Hexagonal Ti5Nb from first principles

Ti5Nb was modelled from Ti5Ta (P-62m) by replacing Ta by Nb.

Our DFT code relaxed the cell in r2SCAN, with our DFT code's soft PAW datasets, plane waves to 500 eV, Gaussian smearing of 0.1 eV. That geometry also served for the hybrid HSE06 (our DFT code) and the hybrid HSEsol+SOC (our DFT code). A copy was also relaxed with PBEsol (our DFT code).

Computing times, on virtual CPUs of a shared AMD EPYC server
Method | k-points | One run
r2SCAN (our DFT code) | 9×9×9 | 47 s on 1 CPU
r2SCAN (VASP) | 9×9×9 | not given
PBEsol (our DFT code) | 9×9×9 | 36 s on 1 CPU
r2SCAN+rVV10 (our DFT code) | 9×9×9 | 41 s on 1 CPU
SCAN+rVV10 (VASP) | 9×9×9 | not given
HSE06 (our DFT code) | 7×7×7 | 61 s on 4 CPUs
HSEsol+SOC (our DFT code) | 7×7×7 | 2.4 min on 16 CPUs
One run is the wall time to compute the 6-atom cell from scratch, at fixed geometry with those k-points, plus any analysis of its bands, orbitals and charges, which differs between methods.

A machine-learned potential finds that this structure, once disturbed, distorts and gains at least 8 meV per atom. HSE06 tends to make a metal's bands too wide and its moments too large, so a GGA is often nearer to measurement. HSEsol+SOC tends to make a metal's bands too wide and its moments too large, so a GGA is often nearer to measurement. HSEsol is HSE06's screened hybrid on PBEsol in place of PBE. The density of states is a broadened average over interpolated bands, and can be 20% or more from the value at the Fermi level itself.

The crystal is hexagonal (P-62m). Its primitive cell in fractional coordinates:
a, b, c = 5.075, 5.075, 4.71 Å; α, β, γ = 90°, 90°, 120°
Ti 0.3333 0.6667 0
Ti 0.6667 0.3333 0
Ti 0.3337 0 0.5
Ti 0.6663 0.6663 0.5
Ti 0 0.3337 0.5
Nb 0 0 0

At 0 K, PBEsol finds it unstable against strain. In r2SCAN it is unstable against its elements.

Property | Method and value
Formation energy (eV/atom) | r2SCAN gives 0.058, PBEsol gives 0.059
Volume per atom (Å³) | r2SCAN gives 17.51, PBEsol gives 16.93
Density of states at E_F (states/eV per atom) | r2SCAN gives 1.36, HSE06 gives 0.95, PBEsol gives 1.50, HSEsol+SOC gives 0.96
Highest phonon at Γ (cm⁻¹) | PBEsol gives 273

It has no band gap in r2SCAN, and the states at the Fermi level are mainly Ti d. It has none in HSE06 or HSEsol+SOC either.